Relaxed structures: Mn6WFe

In Mn6WFe, a fraction x of the Fe atoms was replaced by Cr. Every composition used one cell of 16 atoms with 2 of these sites, and the atoms and the lattice relaxed.

Mn12W2CrFe (Imm2), spin-polarized, relaxed in r2SCAN (doubtful):
{"group": "Imm2", "cell": {"a": 6.208, "b": 8.265, "c": 8.146}, "sites": [["Cr", "2a", 0, 0, 0.2436], ["Fe", "2b", 0, 0.5, 0.2501], ["Mn", "2a", 0, 0, 0.7583], ["Mn", "2b", 0, 0.5, 0.7599], ["Mn", "4c", 0.234, 0, 0.5003], ["Mn", "4c", 0.2438, 0, 0.0057], ["Mn", "4d", 0, 0.2583, 0.0048], ["Mn", "8e", 0.2499, 0.2526, 0.2521], ["W", "4d", 0, 0.2565, 0.5001]]}

Mn6WCr (Amm2), spin-polarized, relaxed in PBEsol:
{"group": "Amm2", "cell": {"a": 4.001, "b": 5.681, "c": 8.032}, "sites": [["Cr", "2b", 0.5, 0, 0.2419], ["Mn", "2a", 0, 0, 0.9971], ["Mn", "2b", 0.5, 0, 0.7585], ["Mn", "4d", 0, 0.2423, 0.2552], ["Mn", "4e", 0.5, 0.2443, 0.0023], ["W", "2a", 0, 0, 0.5084]]}

Mn6WCr (Amm2), spin-polarized, relaxed in r2SCAN (doubtful):
{"group": "Amm2", "cell": {"a": 4.173, "b": 6.157, "c": 8.187}, "sites": [["Cr", "2b", 0.5, 0, 0.243], ["Mn", "2a", 0, 0, 0.0023], ["Mn", "2b", 0.5, 0, 0.7602], ["Mn", "4d", 0, 0.2475, 0.2539], ["Mn", "4e", 0.5, 0.241, 0.5012], ["W", "2a", 0, 0, 0.5052]]}
